Relaxed structures: SnGe2

Films of SnGe2 were cut with (001) or (110) faces. Hydrogen caps every broken bond. The in-plane lattice was held at the bulk's, and all atoms relaxed.

SnGe2 (Cmcm), relaxed in r2SCAN:
{"group": "Cmcm", "cell": {"a": 4.178, "b": 22.228, "c": 6.902}, "sites": [["Ge", "8f", 0, 0.0519, 0.565], ["Ge", "8f", 0, 0.4006, 0.5686], ["Sn", "8f", 0, 0.2877, 0.0502]]}

SnGe2 (Cmcm), relaxed in PBEsol:
{"group": "Cmcm", "cell": {"a": 4.16, "b": 22.231, "c": 6.872}, "sites": [["Ge", "8f", 0, 0.0518, 0.5655], ["Ge", "8f", 0, 0.4009, 0.5685], ["Sn", "8f", 0, 0.2881, 0.0491]]}

The (001) surface of SnGe2 (Cmcm), 13.7 Å film, hydrogen-capped, relaxed in r2SCAN:
30
Lattice="11.3111 -0.0087 0 -0.7682 4.1061 0 0 0 27.4839" pbc="T T F"
H 6.632 1.241 6.249
H 1.392 2.385 6.76
H 9.476 3.898 6.854
Sn 6.32 1.182 7.945
Ge 1.749 2.452 8.26
Ge 9.426 3.888 8.395
Sn 4.307 2.931 8.663
Ge 8.683 1.624 9.111
Ge 1.159 0.217 9.202
Sn 4.293 2.928 11.455
Ge 8.684 1.625 11.592
Ge 1.148 0.215 11.693
Sn 6.215 1.163 12.367
Ge 1.884 2.477 12.494
Ge 9.376 3.879 12.479
Ge 1.884 2.477 14.99
Ge 9.376 3.879 15.005
Sn 6.215 1.163 15.117
Ge 1.148 0.215 15.791
Ge 8.684 1.625 15.892
Sn 4.293 2.928 16.029
Ge 1.159 0.217 18.282
Ge 8.683 1.624 18.373
Sn 4.307 2.931 18.821
Ge 9.426 3.888 19.089
Ge 1.749 2.452 19.224
Sn 6.32 1.182 19.539
H 9.476 3.898 20.63
H 1.392 2.385 20.724
H 6.632 1.241 21.235

The (001) surface of SnGe2 (Cmcm), 13.7 Å film, hydrogen-capped, relaxed in PBEsol:
30
Lattice="11.3081 -0.0004 0 -0.765 4.089 0 0 0 27.4839" pbc="T T F"
H 6.621 1.239 6.263
H 1.397 2.377 6.756
H 9.484 3.89 6.849
Sn 6.321 1.183 7.97
Ge 1.751 2.444 8.27
Ge 9.429 3.88 8.403
Sn 4.304 2.921 8.68
Ge 8.682 1.624 9.12
Ge 1.161 0.217 9.216
Sn 4.288 2.918 11.462
Ge 8.684 1.625 11.597
Ge 1.148 0.215 11.702
Sn 6.218 1.163 12.37
Ge 1.885 2.469 12.497
Ge 9.375 3.87 12.482
Ge 1.885 2.469 14.987
Ge 9.375 3.87 15.002
Sn 6.218 1.163 15.114
Ge 1.148 0.215 15.782
Ge 8.684 1.625 15.886
Sn 4.288 2.918 16.022
Ge 1.161 0.217 18.268
Ge 8.682 1.624 18.364
Sn 4.304 2.921 18.803
Ge 9.429 3.88 19.081
Ge 1.751 2.444 19.214
Sn 6.321 1.183 19.514
H 9.484 3.89 20.635
H 1.397 2.377 20.728
H 6.621 1.239 21.221

The (110) surface of SnGe2 (Cmcm), 8.2 Å film, hydrogen-capped, relaxed in r2SCAN:
36
Lattice="6.9019 0 0 0 11.3111 0 0 0 23.1542" pbc="T T F"
H 3.5 1.174 6.76
H 6.853 1.174 6.76
H 3.798 5.132 6.788
H 6.555 5.132 6.788
Ge 3.948 1.792 8.099
Ge 6.405 1.792 8.099
Sn 0.341 4.285 8.117
Sn 3.11 4.285 8.117
H 3.52 9.021 8.079
H 6.833 9.021 8.079
Ge 3.93 9.474 9.494
Ge 6.423 9.474 9.494
Ge 0.463 0.408 9.875
Ge 2.988 0.408 9.875
Sn 3.788 5.447 10.582
Sn 6.565 5.447 10.582
Ge 0.479 7.905 11.12
Ge 2.972 7.905 11.12
Ge 3.93 1.111 12.034
Ge 6.423 1.111 12.034
Sn 0.337 3.569 12.572
Sn 3.114 3.569 12.572
Ge 3.914 8.608 13.279
Ge 6.439 8.608 13.279
Ge 0.479 10.853 13.66
Ge 2.972 10.853 13.66
Sn 3.792 4.731 15.037
Sn 6.561 4.731 15.037
Ge 0.497 7.224 15.055
Ge 2.954 7.224 15.055
H 0.069 11.306 15.075
H 3.382 11.306 15.075
H 0.347 3.884 16.367
H 3.104 3.884 16.367
H 0.049 7.842 16.394
H 3.402 7.842 16.394

The (110) surface of SnGe2 (Cmcm), 8.2 Å film, hydrogen-capped, relaxed in PBEsol:
36
Lattice="6.8714 0 0 0 11.3081 0 0 0 23.1542" pbc="T T F"
H 3.467 1.178 6.755
H 6.84 1.178 6.755
H 3.806 5.135 6.8
H 6.502 5.135 6.8
Ge 3.926 1.795 8.106
Ge 6.381 1.795 8.106
Sn 0.335 4.285 8.13
Sn 3.101 4.285 8.13
H 3.49 9.022 8.064
H 6.817 9.022 8.064
Ge 3.911 9.475 9.49
Ge 6.396 9.475 9.49
Ge 0.461 0.409 9.881
Ge 2.975 0.409 9.881
Sn 3.766 5.445 10.587
Sn 6.541 5.445 10.587
Ge 0.475 7.904 11.116
Ge 2.961 7.904 11.116
Ge 3.91 1.11 12.038
Ge 6.397 1.11 12.038
Sn 0.33 3.568 12.567
Sn 3.106 3.568 12.567
Ge 3.897 8.605 13.273
Ge 6.41 8.605 13.273
Ge 0.476 10.847 13.664
Ge 2.96 10.847 13.664
Sn 3.77 4.729 15.024
Sn 6.537 4.729 15.024
Ge 0.491 7.219 15.049
Ge 2.945 7.219 15.049
H 0.055 11.3 15.091
H 3.381 11.3 15.091
H 0.37 3.878 16.355
H 3.066 3.878 16.355
H 0.031 7.836 16.399
H 3.404 7.836 16.399
